Relaxed structures: C2H12B2N2

In C2H12B2N2, every C atom was replaced by Si, Ge, Sn or Pb. Each began in the structure of C2H12B2N2, and the atoms and the lattice relaxed within its symmetry.

C2H12B2N2 (P21/c), relaxed in BEEF-vdW (VASP):
{"group": "P2_1/c", "cell": {"a": 4.738, "b": 6.966, "c": 10.089, "beta": 117.15}, "sites": [["B", "4e", 0.4334, 0.5472, 0.8386], ["C", "4e", 0.4475, 0.7114, 0.9553], ["H", "4e", 0.1102, 0.1445, 0.3728], ["H", "4e", 0.2169, 0.74, 0.9517], ["H", "4e", 0.2358, 0.5833, 0.7116], ["H", "4e", 0.306, 0.0217, 0.656], ["H", "4e", 0.3311, 0.2398, 0.8149], ["H", "4e", 0.4661, 0.1523, 0.0663], ["N", "4e", 0.3358, 0.154, 0.3853]]}

Si2H12B2N2 (P21/c), relaxed in r2SCAN+rVV10 (our DFT code):
{"group": "P2_1/c", "cell": {"a": 4.45, "b": 7.451, "c": 10.717, "beta": 112.87}, "sites": [["B", "4e", 0.4226, 0.5268, 0.8297], ["H", "4e", 0.0698, 0.1573, 0.3532], ["H", "4e", 0.1246, 0.7263, 0.4741], ["H", "4e", 0.2443, 0.5762, 0.7168], ["H", "4e", 0.3, 0.0105, 0.6656], ["H", "4e", 0.3176, 0.2391, 0.7983], ["H", "4e", 0.427, 0.1088, 0.0694], ["N", "4e", 0.3083, 0.1639, 0.3643], ["Si", "4e", 0.4337, 0.723, 0.9597]]}

Si2H12B2N2 (P21/c), relaxed in rVV10 (our DFT code):
{"group": "P2_1/c", "cell": {"a": 4.44, "b": 7.436, "c": 10.828, "beta": 111.67}, "sites": [["B", "4e", 0.4319, 0.5285, 0.8301], ["H", "4e", 0.0672, 0.1507, 0.3535], ["H", "4e", 0.1368, 0.7195, 0.4738], ["H", "4e", 0.2542, 0.5803, 0.7202], ["H", "4e", 0.2937, 0.008, 0.6692], ["H", "4e", 0.3168, 0.2395, 0.8002], ["H", "4e", 0.399, 0.106, 0.0642], ["N", "4e", 0.3078, 0.1612, 0.3652], ["Si", "4e", 0.4475, 0.7262, 0.9598]]}

Ge2H12B2N2 (P21/c), relaxed in BEEF-vdW (VASP):
{"group": "P2_1/c", "cell": {"a": 4.798, "b": 7.95, "c": 11.628, "beta": 112.75}, "sites": [["B", "4e", 0.4096, 0.5215, 0.8301], ["Ge", "4e", 0.4264, 0.7164, 0.9529], ["H", "4e", 0.091, 0.1463, 0.3651], ["H", "4e", 0.1447, 0.7306, 0.478], ["H", "4e", 0.2318, 0.5658, 0.7282], ["H", "4e", 0.3123, 0.2467, 0.313], ["H", "4e", 0.3372, 0.0059, 0.6683], ["H", "4e", 0.4242, 0.1185, 0.0628], ["N", "4e", 0.3084, 0.152, 0.3714]]}
